Crystal record: MgScCu (P-62m)

This crystal was built from MgScRh (P-62m) by replacing Rh by Cu.

Structure relaxed by r2SCAN in our DFT code. Also run on that structure: the hybrid HSE06 (our DFT code). Relaxed separately: PBEsol (our DFT code) and the machine-learned potential MACE-MPA-0.

Computing times, on virtual CPUs of a shared AMD EPYC server
Method | k-points | One run
r2SCAN (our DFT code) | 5×5×9 | 48 s on 1 CPU
PBEsol (our DFT code) | 5×5×9 | 28 s on 1 CPU
r2SCAN+rVV10 (VASP) | 5×5×9 | not given
HSE06 (our DFT code) | 5×5×9 | 1.9 min on 6 CPUs
MACE-MPA-0 | n/a | under 1 s on 1 CPU
One run is the wall time to compute the 9-atom cell from scratch, at fixed geometry with those k-points, plus any analysis of its bands, orbitals and charges, which differs between methods.

HSE06 tends to make a metal's bands too wide and its moments too large, so a GGA is often nearer to measurement. The density of states is a broadened average over interpolated bands, and can be 20% or more from the value at the Fermi level itself.

The crystal is hexagonal, P-62m (No. 189), with a = 7.182 Å, c = 3.748 Å. Its sites are Mg 3g (0, 0.7489, 1/2); Sc 3f (0, 0.4116, 0); Cu 1a (0, 0, 0), 2d (1/3, 2/3, 1/2).

At 0 K, PBEsol finds no imaginary vibration at the zone centre, though MACE-MPA-0 finds it unstable, with imaginary vibration in a supercell of 18 atoms (down to 25i cm⁻¹).

Formation energy (eV/atom): r2SCAN gives −0.162, PBEsol gives −0.142, MACE-MPA-0 gives −0.166
Volume per atom (Å³): r2SCAN gives 18.60, PBEsol gives 18.20, MACE-MPA-0 gives 18.89
Bulk modulus (GPa): PBEsol gives 73, MACE-MPA-0 gives 64
Density of states at E_F (states/eV per atom): r2SCAN gives 0.85, HSE06 gives 0.68, PBEsol gives 0.94
Highest phonon at Γ (cm⁻¹): PBEsol gives 307, MACE-MPA-0 gives 271

It has no band gap in r2SCAN. It has none in HSE06 either.